Crystal record: SnCd3STe3 (Pm)

This crystal was derived from SnGe3STe3 (Pm; itself made from GeTe by substitution) by replacing Ge by Cd.

Method
The geometry is from PBEsol (our DFT code, 420 eV cutoff) under symmetry constraints. Values from the hybrid HSE06 (our DFT code), r2SCAN (our DFT code) and N12 (VASP) follow a separate relaxation.

Computing times, on virtual CPUs of a shared AMD EPYC server
Method | k-points | One run
PBEsol (our DFT code) | 9×5×6 | 2 min on 1 CPU
N12 (VASP) | 9×5×6 | not given
r2SCAN (our DFT code) | 9×5×6 | 1.7 min on 1 CPU
HSE06 (our DFT code) | 9×5×6 | 80 s on 12 CPUs
HSE06 (VASP) | 5×3×4 | not given
One run is the wall time to compute the 8-atom cell from scratch, at fixed geometry with those k-points, plus any analysis of its bands, orbitals and charges, which differs between methods.

A machine-learned potential finds that this structure, once disturbed, distorts and gains at least 10 meV per atom. The formation energy's elemental references include the S8 molecule. HSE06 tends to make a metal's bands too wide and its moments too large, so a GGA is often nearer to measurement. N12 is a nonseparable gradient functional of the Minnesota family, fitted to molecules and solids. The density of states is a broadened average over interpolated bands, and can be 20% or more from the value at the Fermi level itself.

Properties
Property | Method and value
Formation energy (eV/atom) | PBEsol gives −0.307, HSE06 gives −0.390, r2SCAN gives −0.408, N12 gives −0.237
Volume per atom (Å³) | PBEsol gives 26.37, HSE06 gives 28.22, r2SCAN gives 27.87, N12 gives 27.43
Bulk modulus (GPa) | r2SCAN gives 34
Density of states at E_F (states/eV per atom) | PBEsol gives 0.21, HSE06 gives 0.08, r2SCAN gives 0.16, N12 gives 0.19
Shear modulus (GPa) | r2SCAN gives 13
Debye temperature from elasticity (K) | r2SCAN gives 157
Highest phonon at Γ (cm⁻¹) | PBEsol gives 189, r2SCAN gives 209

It has no band gap in PBEsol. It has none in HSE06 either. The machine-learned potential MACE-MPA-0 has no result, as it relaxes the crystal to another structure.

Stability
At 0 K, PBEsol finds no imaginary vibration at the zone centre.

Structure
The crystal is monoclinic (Pm). Its primitive cell in POSCAR format:
SnCd3STe3
1.0
4.2343 0 0.1345
0 8.4244 0
-0.221 0 5.9079
S Cd Sn Te
1 3 1 3
Direct
0.451 0 0.0312
0.022 0.7655 0.0104
0.4582 0.5 0.5109
0.022 0.2345 0.0104
0.4598 0 0.4758
0.9572 0.7444 0.5162
0.5047 0.5 0.013
0.9572 0.2556 0.5162